Crystal record: Ca2Mg2AsSe2Cl (Imm2)

Ca2Mg2AsSe2Cl was built from Ca4AsSe2Cl (I4/mmm) by replacing 50% of the Ca by Mg in an ordered pattern.

Our DFT code relaxed the cell in HSE06, with our DFT code's soft PAW datasets, plane waves to 420 eV, Gaussian smearing of 0.02 eV. A copy was also relaxed with r2SCAN (our DFT code) and the machine-learned potential PET-OMAD-S.

Computing times, on virtual CPUs of a shared AMD EPYC server
Method | k-points | One run
HSE06 (our DFT code) | 6×6×6 | 87 s on 6 CPUs
r2SCAN (our DFT code) | 6×6×6 | 87 s on 1 CPU
r2SCAN+rVV10 (our DFT code) | 6×6×6 | 41 s on 1 CPU
MVS (VASP) | 6×6×6 | not given
PBE0 (our DFT code) | 3×3×3 | 74 s on 1 CPU
PET-OMAD-S | n/a | under 1 s on 1 CPU
One run is the wall time to compute the 8-atom cell from scratch, at fixed geometry with those k-points, plus any analysis of its bands, orbitals and charges, which differs between methods. Semilocal runs correct the energies, forces and stresses of PBE0 (our DFT code) for a coarse k-mesh, and a single run's time leaves them out.

The crystal is orthorhombic (Imm2). Its primitive cell in extended XYZ format, in Å:
8
Lattice="-2.9 2.7999 5.834 2.9 -2.7999 5.834 2.9 2.7999 -5.834" pbc="T T T"
Cl 0 0 5.878
Mg 2.9 0 5.828
Mg 0 0 2.609
Ca 2.9 0 0.018
Ca 0 0 8.898
As 0 0 0.071
Se 0 2.8 2.823
Se 2.9 0 3.043

At 0 K, HSE06 finds it unstable, with imaginary vibration at the zone centre (down to 41i cm⁻¹), though PBEsol in our DFT code finds no imaginary vibration at the zone centre. Its HSE06 energy of mixing from Ca4AsSe2Cl and Mg4AsSe2Cl in the I4/mmm structure is +35 meV/atom.

Band gap (eV): HSE06 gives 2.35, r2SCAN gives 2.14
Formation energy (eV/atom): HSE06 gives −1.596, r2SCAN gives −1.694, PET-OMAD-S gives −1.479
Volume per atom (Å³): HSE06 gives 23.68, r2SCAN gives 23.60, PET-OMAD-S gives 22.91
Bulk modulus (GPa): PET-OMAD-S gives 47
Harmonic-mean electron mass (m_e): r2SCAN gives 0.255

In HSE06 the gap is indirect. All-electron WC in the program FLEUR disagrees on the band gap, giving 1.44 eV. WC in the program GPAW disagrees on the band gap, giving 1.45 eV.